Relaxed structures: ZnSiN2

In ZnSiN2, every Si atom was replaced by Ge or Sn. Each began in the structure of ZnSiN2, and the atoms and the lattice relaxed within its symmetry.

ZnSiN2 (R3m), relaxed in optB88-vdW (CP2K):
{"group": "R3m", "cell": {"a": 3.085, "c": 15.711}, "sites": [["N", "3a", 0, 0, 0.1331], ["N", "3a", 0, 0, 0.6124], ["Si", "3a", 0, 0, 0.5072], ["Zn", "3a", 0, 0, 0.9972]]}

ZnGeN2 (R3m), relaxed in optB88-vdW (CP2K):
{"group": "R3m", "cell": {"a": 3.237, "c": 16.001}, "sites": [["Ge", "3a", 0, 0, 0.493], ["N", "3a", 0, 0, 0.3806], ["N", "3a", 0, 0, 0.872], ["Zn", "3a", 0, 0, 0.0044]]}

ZnSnN2 (R3m), relaxed in optB88-vdW (CP2K):
{"group": "R3m", "cell": {"a": 3.442, "c": 16.66}, "sites": [["N", "3a", 0, 0, 0.1224], ["N", "3a", 0, 0, 0.6278], ["Sn", "3a", 0, 0, 0.5052], ["Zn", "3a", 0, 0, 0.9946]]}

ZnGeN2 (R3m), held on the lattice of ZnSiN2, relaxed in PBEsol (VASP):
{"group": "R3m", "cell": {"a": 3.058, "c": 15.493}, "sites": [["Ge", "3a", 0, 0, 0.5062], ["N", "3a", 0, 0, 0.1267], ["N", "3a", 0, 0, 0.6189], ["Zn", "3a", 0, 0, 0.9982]]}

ZnGeN2 (R3m), held on the lattice of ZnSiN2, relaxed in optB88-vdW (CP2K):
{"group": "R3m", "cell": {"a": 3.085, "c": 15.711}, "sites": [["Ge", "3a", 0, 0, 0.5067], ["N", "3a", 0, 0, 0.1268], ["N", "3a", 0, 0, 0.6183], ["Zn", "3a", 0, 0, 0.9983]]}
